CuAlPt2F12 (P-1)

The starting structure is that of ZnPtF6 (R-3), with Zn replaced by equal parts of Cu and Al in one ordered arrangement.

Method
We optimised the atoms and lattice with plane-wave r2SCAN in VASP, keeping the symmetry. We then ran the hybrid HSE06 (Quantum ESPRESSO) on the result. For comparison we relaxed it with PBEsol (VASP).

Computing times, on virtual CPUs of a shared AMD EPYC server
Method | k-points | One run
r2SCAN (VASP) | 6×6×3 | not given
r2SCAN (GPAW) | 6×6×3 | 11 min on 8 CPUs
PBEsol (VASP) | 6×6×3 | not given
HSE06 (Quantum ESPRESSO) | 3×3×2 | not given
One run is the wall time to compute the 16-atom cell from scratch, at fixed geometry with those k-points, plus any analysis of its bands, orbitals and charges, which differs between methods.

The HSE06 k-mesh misses a band edge, which was reached by a step of 0.13 eV along the r2SCAN bands. Spin-orbit coupling is left out of the properties listed below, though the crystal holds Pt.

Structure
The crystal is triclinic (P-1). Its primitive cell in POSCAR format:
CuAlPt2F12
1.0
4.9662 -0.0129 -0.0111
-2.4951 4.7423 -0.0223
-0.0115 -2.5641 8.3413
F Al Cu Pt
12 1 1 2
Direct
0.2496 0.7457 0.3639
0.8122 0.758 0.5751
0.6872 0.2447 0.3001
0.1878 0.242 0.4249
0.7504 0.2543 0.6361
0.3128 0.7553 0.6999
0.7561 0.7368 0.89
0.3142 0.7284 0.0425
0.2206 0.2691 0.8204
0.6858 0.2716 0.9575
0.2439 0.2632 0.11
0.7794 0.7309 0.1796
0.5 0.5 0
0 0.5 0.5
0.754 0.0079 0.7637
0.246 0.9921 0.2363

Properties
Property | r2SCAN | HSE06 | PBEsol
Band gap (eV) | 0.80 | 1.54 | 0.73
Formation energy (eV/atom) | −2.092 | n/a | −1.861
Volume per atom (Å³) | 12.24 | n/a | 12.42

In r2SCAN the gap is nearly direct; the valence edge is mainly Cu d; the conduction edge is mainly Pt d and F p. mBJ in the program VASP has no result, as it failed a test of convergence.

Stability
At 0 K, the machine-learned potential PET-MAD-S 1.6 finds no imaginary vibration in a supercell of 64 atoms.